Relaxed structures: HfNb3Si2Ge2

Shear strain was applied to HfNb3Si2Ge2 between [001] and [010]. The strain is the decrease of the right angle between them, in hundredths of a radian. Indices refer to the conventional cell of the ordered crystal (Pm). Only the atoms relaxed in the strained cells.

HfNb3Si2Ge2 (Pm), +1.2% shear strain between [001] and [010], relaxed in r2SCAN (VASP):
8
Lattice="-0.044 -0.0003 -5.1069 0.0228 3.7502 0 6.8515 0.0406 -0.0023" pbc="T T T"
Nb 0.348 3.745 -4.277
Si 5.419 1.905 -4.245
Si 4.863 0.031 -2.88
Nb 3.087 1.904 -2.894
Ge 1.341 0.008 -1.86
Nb 6.23 1.909 -1.629
Hf 3.998 0.024 -0.391
Ge 2.03 1.886 -0.187

HfNb3Si2Ge2 (Pm), +1.2% shear strain between [001] and [010], relaxed in PBEsol (VASP):
8
Lattice="-0.0422 -0.0003 -5.0949 0.0225 3.7446 0 6.7662 0.0405 -0.0039" pbc="T T T"
Nb 0.362 3.741 -4.268
Si 5.357 1.902 -4.245
Si 4.801 0.031 -2.868
Nb 3.031 1.9 -2.883
Ge 1.323 0.008 -1.856
Nb 6.16 1.907 -1.631
Hf 3.943 0.023 -0.386
Ge 2.003 1.883 -0.19

HfNb3Si2Ge2 (Pm), +2.4% shear strain between [001] and [010], relaxed in r2SCAN (VASP):
8
Lattice="-0.044 -0.0005 -5.1069 0.0456 3.7502 0 6.8515 0.0812 -0.0023" pbc="T T T"
Nb 0.37 3.74 -4.276
Si 5.43 1.935 -4.245
Si 4.864 0.062 -2.88
Nb 3.099 1.932 -2.895
Ge 1.341 0.016 -1.859
Nb 6.241 1.942 -1.628
Hf 3.999 0.048 -0.392
Ge 2.041 1.898 -0.188

HfNb3Si2Ge2 (Pm), +2.4% shear strain between [001] and [010], relaxed in PBEsol (VASP):
8
Lattice="-0.0422 -0.0005 -5.0949 0.045 3.7446 0 6.7662 0.081 -0.0039" pbc="T T T"
Nb 0.384 3.737 -4.267
Si 5.368 1.932 -4.244
Si 4.801 0.061 -2.868
Nb 3.043 1.927 -2.884
Ge 1.324 0.017 -1.855
Nb 6.171 1.941 -1.63
Hf 3.943 0.047 -0.387
Ge 2.014 1.894 -0.191

HfNb3Si2Ge2 (Pm), +3.6% shear strain between [001] and [010], relaxed in r2SCAN (VASP):
8
Lattice="-0.044 -0.0008 -5.1069 0.0684 3.7502 0 6.8515 0.1217 -0.0023" pbc="T T T"
Nb 0.393 3.736 -4.275
Si 5.441 1.965 -4.244
Si 4.864 0.092 -2.88
Nb 3.111 1.96 -2.896
Ge 1.342 0.024 -1.858
Nb 6.252 1.976 -1.626
Hf 3.999 0.073 -0.394
Ge 2.052 1.909 -0.19

HfNb3Si2Ge2 (Pm), +3.6% shear strain between [001] and [010], relaxed in PBEsol (VASP):
8
Lattice="-0.0422 -0.0008 -5.0949 0.0675 3.7446 0 6.7662 0.1215 -0.0039" pbc="T T T"
Nb 0.407 3.733 -4.265
Si 5.379 1.962 -4.244
Si 4.801 0.092 -2.869
Nb 3.054 1.954 -2.887
Ge 1.324 0.025 -1.853
Nb 6.181 1.975 -1.628
Hf 4.011 3.815 -0.389
Ge 2.025 1.905 -0.193
